Relaxed structures: SiGe7

Biaxial strain was applied to SiGe7 in the (001) plane. Positive strain is tensile. Indices refer to the conventional cell of the ordered crystal (Pmm2). On the hexagonal axes of the simpler crystal in which Ge and Si aren't told apart, (001) is of the type {10-10}. The atoms and the rest of the lattice relaxed, so that the only stress is the imposed one.

SiGe7 (Pmm2), -0.5% biaxial strain in the (001) plane, relaxed in PBE (GPAW):
{"group": "Pmm2", "cell": {"a": 4.019, "b": 13.24, "c": 7.001}, "sites": [["Ge", "2g", 0, 0.0937, 0.6666], ["Ge", "2g", 0, 0.1523, 0.3281], ["Ge", "2g", 0, 0.3411, 0.3326], ["Ge", "2g", 0, 0.4055, 0.6654], ["Ge", "2h", 0.5, 0.1547, 0.8391], ["Ge", "2h", 0.5, 0.343, 0.8351], ["Ge", "2h", 0.5, 0.4061, 0.1674], ["Si", "2h", 0.5, 0.0903, 0.1658]]}

SiGe7 (Pmm2), +0.5% biaxial strain in the (001) plane, relaxed in PBE (GPAW):
{"group": "Pmm2", "cell": {"a": 4.059, "b": 13.373, "c": 6.973}, "sites": [["Ge", "2g", 0, 0.0934, 0.6673], ["Ge", "2g", 0, 0.1524, 0.3273], ["Ge", "2g", 0, 0.3408, 0.3318], ["Ge", "2g", 0, 0.4057, 0.6662], ["Ge", "2h", 0.5, 0.155, 0.8383], ["Ge", "2h", 0.5, 0.3428, 0.8344], ["Ge", "2h", 0.5, 0.4063, 0.1683], ["Si", "2h", 0.5, 0.0901, 0.1663]]}

SiGe7 (Pmm2), +1% biaxial strain in the (001) plane, relaxed in PBE (GPAW):
{"group": "Pmm2", "cell": {"a": 4.079, "b": 13.44, "c": 6.96}, "sites": [["Ge", "2g", 0, 0.0933, 0.6677], ["Ge", "2g", 0, 0.1524, 0.327], ["Ge", "2g", 0, 0.3407, 0.3315], ["Ge", "2g", 0, 0.4058, 0.6666], ["Ge", "2h", 0.5, 0.155, 0.838], ["Ge", "2h", 0.5, 0.3427, 0.8341], ["Ge", "2h", 0.5, 0.4063, 0.1687], ["Si", "2h", 0.5, 0.09, 0.1665]]}

SiGe7 (Pmm2), +1% biaxial strain in the (001) plane, other dimensions held, relaxed in PBE (GPAW):
{"group": "Pmm2", "cell": {"a": 4.079, "b": 13.44, "c": 6.988}, "sites": [["Ge", "2g", 0, 0.0934, 0.6675], ["Ge", "2g", 0, 0.1524, 0.3272], ["Ge", "2g", 0, 0.3408, 0.3317], ["Ge", "2g", 0, 0.4057, 0.6664], ["Ge", "2h", 0.5, 0.1549, 0.8382], ["Ge", "2h", 0.5, 0.3427, 0.8343], ["Ge", "2h", 0.5, 0.4063, 0.1684], ["Si", "2h", 0.5, 0.09, 0.1664]]}
